Orthorhombic Sr2ZnSbBi from first principles

Sr2ZnSbBi was derived from Sr2ZnPBi (P21/m) by replacing P by Sb.

We optimised the atoms and lattice with plane-wave r2SCAN in our DFT code, keeping the symmetry. We then ran the hybrid HSE06 (our DFT code) on the result. For comparison we relaxed it with PBEsol (our DFT code).

Computing times, on virtual CPUs of a shared AMD EPYC server
Method | k-points | One run
r2SCAN (our DFT code) | 4×6×3 | 70 s on 1 CPU
PBEsol (our DFT code) | 4×6×3 | 48 s on 1 CPU
r2SCAN+D3(BJ) (our DFT code) | 4×6×3 | 67 s on 2 CPUs
M06-SX (VASP) | 2×3×2 | not given
HSE06 (our DFT code) | 2×3×2 | 81 s on 1 CPU
One run is the wall time to compute the 10-atom cell from scratch, at fixed geometry with those k-points, plus any analysis of its bands, orbitals and charges, which differs between methods.

An atom moved by 0.9 Å as the cell relaxed, so its bonds may not be those that it was built with. The cell's proportions changed by 40% as it relaxed. Spin-orbit coupling is left out of the properties listed below, though the crystal holds Bi and Sb.

The crystal is orthorhombic (Pmmn). Its primitive cell in JSON:
{"lattice_angstrom": [[8.0938, 0.0, 1.3023], [0.0, 4.6774, 0.0], [-1.3689, 0.0, 8.5106]], "species": ["Sb", "Sb", "Zn", "Zn", "Sr", "Sr", "Sr", "Sr", "Bi", "Bi"], "fractional": [[0.9108, 0.75, 0.75], [0.0892, 0.25, 0.25], [0.5925, 0.75, 0.75], [0.4075, 0.25, 0.25], [0.2264, 0.75, 0.497], [0.7736, 0.25, 0.503], [0.2264, 0.75, 0.003], [0.7736, 0.25, 0.997], [0.5897, 0.75, 0.25], [0.4103, 0.25, 0.75]]}

Band gap (eV): r2SCAN gives 0.07, HSE06 gives 0.28, PBEsol gives 0.00
Formation energy (eV/atom): r2SCAN gives −0.938, PBEsol gives −0.772
Volume per atom (Å³): r2SCAN gives 33.05, PBEsol gives 31.75
Bulk modulus (GPa): PBEsol gives 36

The r2SCAN gap is so narrow that the bands may be crossed or inverted.

At 0 K, r2SCAN finds no imaginary vibration at the zone centre.